Crystal record: Hf6Re2WPt3 (Cmmm)

This crystal was built from Hf2MoPt (P4/mmm) by replacing Mo by Re, then replacing 33.3% of the Re by W in an ordered pattern.

The geometry is from r2SCAN (our DFT code, 500 eV cutoff) under symmetry constraints. Values from the hybrid HSE06 (our DFT code), PBEsol (our DFT code) and the machine-learned potential PET-OMat-S follow a separate relaxation.

Computing times, on virtual CPUs of a shared AMD EPYC server
Method | k-points | One run
r2SCAN (our DFT code) | 7×5×7 | 2.7 min on 1 CPU
r2SCAN (VASP) | 7×5×7 | not given
PBEsol (our DFT code) | 7×5×7 | 1.9 min on 1 CPU
SCAN (VASP) | 7×5×7 | not given
HSE06 (our DFT code) | 7×5×7 | 71 s on 16 CPUs
HSEsol (our DFT code) | 7×5×7 | 71 s on 16 CPUs
PET-OMat-S | n/a | under 1 s on 1 CPU
One run is the wall time to compute the 12-atom cell from scratch, at fixed geometry with those k-points, plus any analysis of its bands, orbitals and charges, which differs between methods.

HSE06 tends to make a metal's bands too wide and its moments too large, so a GGA is often nearer to measurement. The density of states is a broadened average over interpolated bands, and can be 20% or more from the value at the Fermi level itself.

Formation energy (eV/atom): r2SCAN gives −0.743, HSE06 gives −0.775, PBEsol gives −0.673, PET-OMat-S gives −0.701
Volume per atom (Å³): r2SCAN gives 17.81, HSE06 gives 17.88, PBEsol gives 17.46, PET-OMat-S gives 18.03
Bulk modulus (GPa): r2SCAN gives 202, PBEsol gives 206, PET-OMat-S gives 183
Density of states within 0.4 eV of E_F (states/eV per atom): r2SCAN gives 0.49, HSE06 gives 0.36, PBEsol gives 0.53
Shear modulus (GPa): r2SCAN gives 82, PBEsol gives 81, PET-OMat-S gives 75
Debye temperature from elasticity (K): r2SCAN gives 279, PBEsol gives 277, PET-OMat-S gives 268

It has no band gap in r2SCAN. It has none in HSE06 or HSEsol either.

At 0 K, PBEsol finds no imaginary vibration at the zone centre.

data_Hf6Re2WPt3
_symmetry_space_group_name_H-M 'Cmmm'
_symmetry_Int_Tables_number 65
_cell_length_a 4.711
_cell_length_b 14.117
_cell_length_c 6.427
_cell_angle_alpha 90
_cell_angle_beta 90
_cell_angle_gamma 90
loop_
_atom_site_label
_atom_site_fract_x
_atom_site_fract_y
_atom_site_fract_z
W1 0 0.5 0
Re1 0 0.1671 0
Hf1 0 0 0.2436
Hf2 0 0.3331 0.2426
Pt1 0 0.5 0.5
Pt2 0 0.1669 0.5